Relaxed structures: WMo2Al

In WMo2Al, every Mo atom was replaced by Ti or Ta. Each began in the structure of WMo2Al, and the atoms and the lattice relaxed within its symmetry.

WMo2Al (P42/mmc), relaxed in r2SCAN+SOC (our DFT code):
{"group": "P4_2/mmc", "cell": {"a": 4.932, "c": 5.001}, "sites": [["Al", "2c", 0, 0.5, 0], ["Mo", "4k", 0.2497, 0.5, 0.5], ["W", "2e", 0, 0, 0.25]]}

WMo2Al (P42/mmc), relaxed in r2SCAN-L (VASP):
{"group": "P4_2/mmc", "cell": {"a": 4.945, "c": 5.016}, "sites": [["Al", "2c", 0, 0.5, 0], ["Mo", "4k", 0.2497, 0.5, 0.5], ["W", "2e", 0, 0, 0.25]]}

WTi2Al (P42/mmc), relaxed in PBEsol (our DFT code):
{"group": "P4_2/mmc", "cell": {"a": 4.96, "c": 5.085}, "sites": [["Al", "2c", 0, 0.5, 0], ["Ti", "4k", 0.2442, 0.5, 0.5], ["W", "2e", 0, 0, 0.25]]}

WTi2Al (P42/mmc), relaxed in r2SCAN+SOC (our DFT code):
{"group": "P4_2/mmc", "cell": {"a": 4.987, "c": 5.127}, "sites": [["Al", "2c", 0, 0.5, 0], ["Ti", "4k", 0.2432, 0.5, 0.5], ["W", "2e", 0, 0, 0.25]]}

WTi2Al (P42/mmc), relaxed in r2SCAN-L (VASP):
{"group": "P4_2/mmc", "cell": {"a": 4.994, "c": 5.126}, "sites": [["Al", "2c", 0, 0.5, 0], ["Ti", "4k", 0.2446, 0.5, 0.5], ["W", "2e", 0, 0, 0.25]]}

WTa2Al (P42/mmc), relaxed in PBEsol (our DFT code):
{"group": "P4_2/mmc", "cell": {"a": 5.073, "c": 5.086}, "sites": [["Al", "2c", 0, 0.5, 0], ["Ta", "4k", 0.2488, 0.5, 0.5], ["W", "2e", 0, 0, 0.25]]}

WTa2Al (P42/mmc), relaxed in r2SCAN+SOC (our DFT code):
{"group": "P4_2/mmc", "cell": {"a": 5.09, "c": 5.126}, "sites": [["Al", "2c", 0, 0.5, 0], ["Ta", "4k", 0.2479, 0.5, 0.5], ["W", "2e", 0, 0, 0.25]]}

WTa2Al (P42/mmc), relaxed in r2SCAN-L (VASP):
{"group": "P4_2/mmc", "cell": {"a": 5.109, "c": 5.126}, "sites": [["Al", "2c", 0, 0.5, 0], ["Ta", "4k", 0.2488, 0.5, 0.5], ["W", "2e", 0, 0, 0.25]]}

WTi2Al (P42/mmc), held on the lattice of WMo2Al, relaxed in r2SCAN (our DFT code):
{"group": "P4_2/mmc", "cell": {"a": 4.933, "c": 4.997}, "sites": [["Al", "2c", 0, 0.5, 0], ["Ti", "4k", 0.2448, 0.5, 0.5], ["W", "2e", 0, 0, 0.25]]}

WTi2Al (P42/mmc), held on the lattice of WMo2Al, relaxed in PBEsol (our DFT code):
{"group": "P4_2/mmc", "cell": {"a": 4.91, "c": 4.974}, "sites": [["Al", "2c", 0, 0.5, 0], ["Ti", "4k", 0.2457, 0.5, 0.5], ["W", "2e", 0, 0, 0.25]]}

WTi2Al (P42/mmc), held on the lattice of WMo2Al, relaxed in r2SCAN+SOC (our DFT code):
{"group": "P4_2/mmc", "cell": {"a": 4.932, "c": 5.001}, "sites": [["Al", "2c", 0, 0.5, 0], ["Ti", "4k", 0.2446, 0.5, 0.5], ["W", "2e", 0, 0, 0.25]]}

WTi2Al (P42/mmc), held on the lattice of WMo2Al, relaxed in r2SCAN-L (VASP):
{"group": "P4_2/mmc", "cell": {"a": 4.945, "c": 5.016}, "sites": [["Al", "2c", 0, 0.5, 0], ["Ti", "4k", 0.246, 0.5, 0.5], ["W", "2e", 0, 0, 0.25]]}
